Computed properties of NbVAs2 (Imm2)

NbVAs2 was modelled from TaVAs2 (Imm2; itself made from TaAs by substitution) by replacing Ta by Nb.

Method
We optimised the atoms and lattice with plane-wave PBEsol in our DFT code, keeping the symmetry. For comparison we relaxed it with the machine-learned potential PET-OMat-S.

Computing times, on virtual CPUs of a shared Intel Xeon (Granite Rapids) server
Method | k-points | One run
PBEsol (our DFT code) | 10×10×10 | 91 s on 1 CPU
LAK (VASP) | 10×10×10 | not given
PET-OMat-S | n/a | under 1 s on 1 CPU
One run is the wall time to compute the 4-atom cell from scratch, at fixed geometry with those k-points, plus any analysis of its bands, orbitals and charges, which differs between methods.

The density of states is a broadened average over interpolated bands, and can be 20% or more from the value at the Fermi level itself. The orbitals' densities at the program's own Fermi level add up to more than the PBEsol density of states. Two such values in three are over 10% too low, and some by half. The Fermi velocity is from interpolated bands, which at times puts it 10 to 20% too low.

Properties
Formation energy (eV/atom): PBEsol gives −0.623, PET-OMat-S gives −0.533
Volume per atom (Å³): PBEsol gives 15.92, PET-OMat-S gives 16.66
Bulk modulus (GPa): PET-OMat-S gives 155
Density of states at E_F (states/eV per atom): PBEsol gives 0.28
Mean Fermi velocity (10⁵ m/s): PBEsol gives 2.4

It has no band gap in PBEsol, and the states at the Fermi level are mainly V d and Nb d.

Stability
At 0 K, PET-OMat-S finds no imaginary vibration in a supercell of 16 atoms.

Structure
The crystal is orthorhombic (Imm2). Its primitive cell in POSCAR format:
NbVAs2
1.0
0 -3.3955 0
-3.3269 0 0
1.6634 -1.6978 -5.636
V As Nb
1 2 1
Direct
0.5019 0.4981 0.9962
0.3386 0.1614 0.3229
0.0758 0.9242 0.8483
0.7489 0.7511 0.5022